Relaxed structures: Ti4C3N

One point defect at a time was put into Ti4C3N: N vacancy; Ti vacancy (next to 6 C); Ti vacancy (next to 3 C and 3 N). The perfect cell has 32 atoms. Its lattice was held, and the atoms relaxed.

A neutral Ti vacancy (next to 6 C) in Ti4C3N (R-3m), 32-atom cell, relaxed in PBE (VASP):
{"group": "R3m", "cell": {"a": 6.103, "c": 29.862}, "sites": [["C", "3a", 0, 0, 0.0007], ["C", "3a", 0, 0, 0.2495], ["C", "3a", 0, 0, 0.7502], ["C", "9b", 0.0065, 0.5032, 0.7526], ["C", "9b", 0.1667, 0.3334, 0.5821], ["C", "9b", 0.1702, 0.3404, 0.332], ["N", "3a", 0, 0, 0.4995], ["N", "9b", 0.1667, 0.3334, 0.8342], ["Ti", "3a", 0, 0, 0.1246], ["Ti", "3a", 0, 0, 0.6247], ["Ti", "3a", 0, 0, 0.8754], ["Ti", "9b", 0.0004, 0.5002, 0.3748], ["Ti", "9b", 0.0008, 0.5004, 0.8752], ["Ti", "9b", 0.006, 0.503, 0.1229], ["Ti", "9b", 0.1687, 0.3374, 0.9597]]}

A neutral Ti vacancy (next to 3 C and 3 N) in Ti4C3N (R-3m), 32-atom cell, relaxed in PBE (VASP):
{"group": "R3m", "cell": {"a": 6.103, "c": 29.862}, "sites": [["C", "3a", 0, 0, 0.2488], ["C", "3a", 0, 0, 0.7516], ["C", "3a", 0, 0, 0.9995], ["C", "9b", 0.0077, 0.5039, 0.2497], ["C", "9b", 0.1667, 0.3334, 0.3336], ["C", "9b", 0.168, 0.336, 0.0839], ["N", "3a", 0, 0, 0.5008], ["N", "9b", 0.173, 0.346, 0.8308], ["Ti", "3a", 0, 0, 0.1251], ["Ti", "3a", 0, 0, 0.3751], ["Ti", "3a", 0, 0, 0.6257], ["Ti", "9b", 0.0038, 0.5019, 0.6237], ["Ti", "9b", 0.167, 0.334, 0.7085], ["Ti", "9b", 0.1676, 0.3352, 0.2089], ["Ti", "9b", 0.1698, 0.3396, 0.4602]]}
